Relaxed structures: LiCl

Biaxial strain was applied to LiCl in the (110) plane. Positive strain is tensile. The atoms and the rest of the lattice relaxed, so that the only stress is the imposed one.

LiCl (Fm-3m), relaxed in rSCAN (GPAW):
{"group": "Fm-3m", "cell": {"a": 5.111}, "sites": [["Cl", "4b", 0, 0, 0.5], ["Li", "4a", 0, 0, 0]]}

LiCl (Fm-3m), +0.8% biaxial strain in the (110) plane, relaxed in PBEsol (VASP):
{"group": "Immm", "cell": {"a": 3.563, "b": 3.607, "c": 5.101}, "sites": [["Cl", "2c", 0, 0, 0.5], ["Li", "2a", 0, 0, 0]]}

LiCl (Fm-3m), +0.8% biaxial strain in the (110) plane, relaxed in rSCAN (GPAW):
{"group": "Immm", "cell": {"a": 3.599, "b": 3.643, "c": 5.152}, "sites": [["Cl", "2c", 0, 0, 0.5], ["Li", "2a", 0, 0, 0]]}

LiCl (Fm-3m), +0.8% biaxial strain in the (110) plane, relaxed in PBE (CP2K):
{"group": "Immm", "cell": {"a": 3.622, "b": 3.666, "c": 5.185}, "sites": [["Cl", "2c", 0, 0, 0.5], ["Li", "2a", 0, 0, 0]]}

LiCl (Fm-3m), +1.6% biaxial strain in the (110) plane, relaxed in PBEsol (VASP):
{"group": "Immm", "cell": {"a": 3.549, "b": 3.636, "c": 5.142}, "sites": [["Cl", "2c", 0, 0, 0.5], ["Li", "2a", 0, 0, 0]]}

LiCl (Fm-3m), +1.6% biaxial strain in the (110) plane, relaxed in rSCAN (GPAW):
{"group": "Immm", "cell": {"a": 3.585, "b": 3.672, "c": 5.193}, "sites": [["Cl", "2c", 0, 0, 0.5], ["Li", "2a", 0, 0, 0]]}

LiCl (Fm-3m), +1.6% biaxial strain in the (110) plane, relaxed in PBE (CP2K):
{"group": "Immm", "cell": {"a": 3.608, "b": 3.695, "c": 5.226}, "sites": [["Cl", "2c", 0, 0, 0.5], ["Li", "2a", 0, 0, 0]]}

LiCl (Fm-3m), +2.4% biaxial strain in the (110) plane, relaxed in PBEsol (VASP):
{"group": "Immm", "cell": {"a": 3.535, "b": 3.664, "c": 5.182}, "sites": [["Cl", "2c", 0, 0, 0.5], ["Li", "2a", 0, 0, 0]]}

LiCl (Fm-3m), +2.4% biaxial strain in the (110) plane, relaxed in rSCAN (GPAW):
{"group": "Immm", "cell": {"a": 3.572, "b": 3.701, "c": 5.234}, "sites": [["Cl", "2c", 0, 0, 0.5], ["Li", "2a", 0, 0, 0]]}

LiCl (Fm-3m), +2.4% biaxial strain in the (110) plane, relaxed in PBE (CP2K):
{"group": "Immm", "cell": {"a": 3.595, "b": 3.725, "c": 5.267}, "sites": [["Cl", "2c", 0, 0, 0.5], ["Li", "2a", 0, 0, 0]]}

LiCl (Fm-3m), +2.4% biaxial strain in the (110) plane, other dimensions held, relaxed in PBEsol (VASP):
{"group": "Immm", "cell": {"a": 3.579, "b": 3.664, "c": 5.182}, "sites": [["Cl", "2c", 0, 0, 0.5], ["Li", "2a", 0, 0, 0]]}

LiCl (Fm-3m), +2.4% biaxial strain in the (110) plane, other dimensions held, relaxed in rSCAN (GPAW):
{"group": "Immm", "cell": {"a": 3.614, "b": 3.701, "c": 5.234}, "sites": [["Cl", "2c", 0, 0, 0.5], ["Li", "2a", 0, 0, 0]]}

LiCl (Fm-3m), +2.4% biaxial strain in the (110) plane, other dimensions held, relaxed in PBE (CP2K):
{"group": "Immm", "cell": {"a": 3.637, "b": 3.725, "c": 5.267}, "sites": [["Cl", "2c", 0, 0, 0.5], ["Li", "2a", 0, 0, 0]]}
